Relaxed structures: HfSSe

In HfSSe, one Se atom in 8 was replaced by P or I. All runs used one cell of 24 atoms, in which the atoms and the lattice relaxed.

P substituting for Se in HfSSe (P2/m), 1 in 8, relaxed in PBE+D3(BJ) (VASP):
24
Lattice="-5.8596 0 6.2849 5.894 0 6.3201 -5.8768 7.2789 -0.0176" pbc="T T T"
S -1.419 1.833 1.064
Se 1.637 0 2.095
Se -4.254 3.618 2.089
Hf 0.021 1.824 3.14
Hf -5.856 5.455 3.122
Se -1.604 0 4.197
Se -1.613 3.632 4.217
S -4.438 1.829 5.234
S 1.451 1.814 5.241
S -4.426 5.465 5.224
Hf 0.018 0 6.302
Hf -5.853 3.649 6.291
Hf 0.023 3.63 6.309
S -7.288 5.466 7.333
S -1.412 1.813 7.35
S -1.402 5.446 7.366
Se 1.648 0 8.386
Se -4.237 3.661 8.391
Hf -0.018 1.772 9.484
Hf -5.895 5.507 9.467
P -1.515 0 10.504
Se -1.596 3.647 10.519
S -4.421 5.45 11.537
Hf -0.014 0 12.542

I substituting for Se in HfSSe (P2/m), 1 in 8, relaxed in PBE+D3(BJ) (VASP):
24
Lattice="-5.9432 0 6.1842 6.2224 0 6.4457 -6.0828 7.3136 -0.1308" pbc="T T T"
Hf 0.081 0 0.106
S -1.392 1.808 1.086
Se -4.365 3.704 1.921
Se 1.705 0 2.106
Hf -6.039 5.493 3.055
Hf 0.044 1.821 3.186
Se -1.545 3.66 4.227
Se -1.565 0 4.259
S -4.557 1.81 5.087
S -4.56 5.48 5.107
S 1.523 1.834 5.238
Hf -5.954 3.633 6.167
Hf 0.127 0 6.323
Hf 0.128 3.68 6.298
S -7.33 5.466 7.278
S -1.248 1.847 7.409
S -1.252 5.505 7.401
Se -4.226 3.609 8.236
Se 1.817 0 8.397
Hf -5.784 5.386 9.273
Hf 0.298 1.927 9.404
Se -1.406 3.653 10.542
I -1.615 0 10.559
S -4.417 5.504 11.402
